Magnetic moments of K4Cu3FeF12 (Amm2)

The starting structure is that of K4MgCu3F12 (Cmmm), with Mg replaced by Fe.

Method
VASP relaxed the atoms and the lattice in PBE+U, with PBE PAW potentials (F, K_sv, Fe_pv, Cu), a 520 eV cutoff, Gaussian smearing of 0.05 eV, U = 5.3 eV on Fe d and 3×3×6 k-points along the computed cell's own vectors. r2SCAN was run once at that geometry, with no U, from the same starting spins. The spins are collinear and spin–orbit coupling is left out, so no moment has an orbital part. An atom's moment is the part within a sphere round it, so the atoms' moments needn't add up to the cell's. In a test, such moments on V to Ni lay typically 0.2 to 0.4 μB from measured ordered moments. In a test, a search of spin orders like the one below ended with antiparallel spins for three in four known antiferromagnets, and with parallel ones for seven in eight ferromagnets.

Computing times, on virtual CPUs of a shared server
Method | k-points | Work | Runs | Total CPU time
PBE+U (VASP) | 3×3×6 | 1 cell of 20 atoms, relaxed | 9 | 7.4 h
r2SCAN (VASP) | 3×3×6 | 1 cell of 20 atoms, fixed geometry | 1 | 1.9 h
A total includes any relaxation, mostly from another method's geometry, and further runs for band edges, spin states, other properties or references, whose cells and meshes can differ.

The relaxed crystal lies within 0.1 Å of the higher symmetry Cmmm. In a test of crystals so near a higher symmetry, about one in twenty had stopped over 1 meV per atom short of its minimum. In a metal, r2SCAN tends to overstate moments. The PBE+U formation energy is against the pure elements, each relaxed by the same method but with no U on Fe. It includes the fitted corrections of Wang et al. (2021) that the Materials Project uses: −0.462 eV for each F and −2.256 eV for each Fe. In a test on known compounds, such values lay typically 0.05 eV per atom from measured enthalpies, and over 0.18 in one case of ten. It doesn't show whether the crystal is stable against other compounds.

Structure
The crystal is orthorhombic (Amm2). Its 20-atom cell in fractional coordinates:
a, b, c = 9.439, 9.439, 4.039 Å; α, β, γ = 90°, 90°, 127.32°
F 0.2284 0.2294 0
F 0.0031 0.5025 0
F 0.7706 0.7716 0
F 0.4975 0.9969 0
F 0.618 0.382 0
F 0.3833 0.6167 0
F 0.114 0.886 0
F 0.8846 0.1154 0
F 0.5007 0.4993 0.5
F 0.2483 0.7517 0.5
F 0.9992 0.0008 0.5
F 0.7513 0.2487 0.5
K 0.8686 0.607 0.5
K 0.6062 0.8672 0.5
K 0.393 0.1314 0.5
K 0.1328 0.3938 0.5
Fe 0.9994 0.0006 0
Cu 0.7495 0.2505 0
Cu 0.5005 0.4995 0
Cu 0.251 0.749 0

Spin moments in μB, in the same order of atoms:
PBE+U: 0.09 −0.02 0.09 −0.02 −0.04 −0.05 0.09 0.09 −0.06 −0.04 0.10 0.04 0.00 0.00 0.00 0.00 4.39 0.25 −0.53 −0.43
r2SCAN: 0.10 −0.01 0.10 −0.01 −0.04 −0.05 0.10 0.10 −0.06 −0.05 0.13 0.05 0.00 0.00 0.00 0.00 4.23 0.43 −0.62 −0.52

Results
Property | Method and value
Net spin moment of the 20-atom cell | PBE+U gives 4.02 μB, r2SCAN gives 3.98 μB
Formation energy | PBE+U gives −2.496 eV/atom
Volume | PBE+U gives 14.31 Å³ per atom

In PBE+U the state given has antiparallel spins that don't cancel, and no gap or one of under 0.1 eV. Its spins started with sizes of 5 μB on Fe and 1 μB on Cu. The crystal was first relaxed from a start with parallel spins, and two other patterns of signs were then tried at that geometry. The lower lay 6 meV per atom of Cu or Fe below the first state, so it was relaxed in its turn and is the one given. The first had parallel spins, with a net moment of 7.00 μB for this cell. So small a difference leaves the true order open. The relaxation kept the symmetry of the atoms and their starting spins. Any distortions of under 0.02 Å were then averaged out. The crystal started in the space group Cmmm and ended in Amm2. That change may belong to this one state at 0 K, and need not be seen in a sample.